Orthorhombic RbCr3TaO9 from first principles

The starting structure is that of RbTi3NbO9 (Pmn21), with Ti replaced by Cr, and Nb replaced by Ta.

Method
VASP relaxed the atoms and the lattice in PBE+U, with PBE PAW potentials (O, Cr_pv, Rb_sv, Ta_pv), a 520 eV cutoff, Gaussian smearing of 0.05 eV, U = 3.7 eV on Cr d and 6×4×2 k-points along the computed cell's own vectors. r2SCAN was run once at that geometry, with no U, from the same starting spins. Its potential for Cr has the 3p shell in the core. The spins are collinear and spin–orbit coupling is left out, so no moment has an orbital part. An atom's moment is the part within a sphere round it, so the atoms' moments needn't add up to the cell's. In a test, such moments on V to Ni lay typically 0.2 to 0.4 μB from measured ordered moments. In a test, a search of spin orders like the one below ended with antiparallel spins for three in four known antiferromagnets, and with parallel ones for seven in eight ferromagnets.

Computing times, on virtual CPUs of a shared Intel Xeon server
Method | k-points | Work | Runs | Total CPU time
PBE+U (VASP) | 6×4×2 | 1 cell of 28 atoms, relaxed | 8 | 11 h
r2SCAN (VASP) | 6×4×2 | 1 cell of 28 atoms, fixed geometry | 1 | 2.4 h
A total includes any relaxation, mostly from another method's geometry, and further runs for band edges, spin states, other properties or references, whose cells and meshes can differ.

The PBE+U formation energy is against the pure elements, each relaxed by the same method but with no U on Cr. It includes the fitted corrections of Wang et al. (2021) that the Materials Project uses: −0.687 eV for each O and −1.999 eV for each Cr. In a test on known compounds, such values lay typically 0.05 eV per atom from measured enthalpies, and over 0.18 in one case of ten. It doesn't show whether the crystal is stable against other compounds.

Structure
The crystal is orthorhombic (Pmn21). Its 28-atom cell in POSCAR format:
RbCr3TaO9
1.0
3.9263 0 0
0 6.2444 0
0 0 14.7832
O Cr Rb Ta
18 6 2 2
Direct
0 0.6452 0.9916
0 0.6446 0.5127
0.5 0.3554 0.0127
0.5 0.3548 0.4916
0 0.062 0.4172
0 0.0628 0.0848
0.5 0.9372 0.5848
0.5 0.938 0.9172
0 0.8408 0.2483
0.5 0.1592 0.7483
0 0.461 0.3564
0 0.4779 0.1445
0.5 0.5221 0.6445
0.5 0.539 0.8564
0 0.2443 0.9052
0 0.2404 0.5937
0.5 0.7596 0.0937
0.5 0.7557 0.4052
0 0.3204 0.4705
0 0.3222 0.0372
0.5 0.6778 0.5372
0.5 0.6796 0.9705
0 0.7659 0.1178
0.5 0.2341 0.6178
0.5 0.2345 0.25
0 0.7655 0.75
0 0.7689 0.3701
0.5 0.2311 0.8701

Spin moments in μB, in the same order of atoms:
PBE+U: −0.06 −0.05 −0.05 −0.06 −0.07 −0.30 −0.30 −0.07 −0.02 −0.02 −0.03 −0.23 −0.23 −0.03 −0.03 −0.15 −0.15 −0.03 2.20 2.25 2.25 2.20 2.43 2.43 0.00 0.00 0.04 0.04
r2SCAN: −0.02 −0.02 −0.02 −0.02 −0.05 −0.30 −0.30 −0.05 −0.01 −0.01 −0.01 −0.17 −0.17 −0.01 −0.01 −0.13 −0.13 −0.01 2.12 2.13 2.13 2.12 2.35 2.35 0.00 0.00 0.06 0.06

Results
Property | Method and value
Net spin moment of the 28-atom cell | PBE+U gives 12.00 μB, r2SCAN gives 11.99 μB
Formation energy | PBE+U gives −2.359 eV/atom
Volume | PBE+U gives 12.94 Å³ per atom

In PBE+U the state given has parallel spins, and a gap at the computed k-points. Its spins started with sizes of 4 μB on Cr. The crystal was first relaxed from a start with parallel spins, and two other patterns of signs were then tried at that geometry. The first state is the one given. The nearest other had antiparallel spins that don't cancel, with a net moment of 4.00 μB for this cell, and lay 27 meV per atom of Cr above it. An order that wasn't tried may lie lower. The relaxation kept the symmetry of the atoms and their starting spins. Any distortions of under 0.02 Å were then averaged out.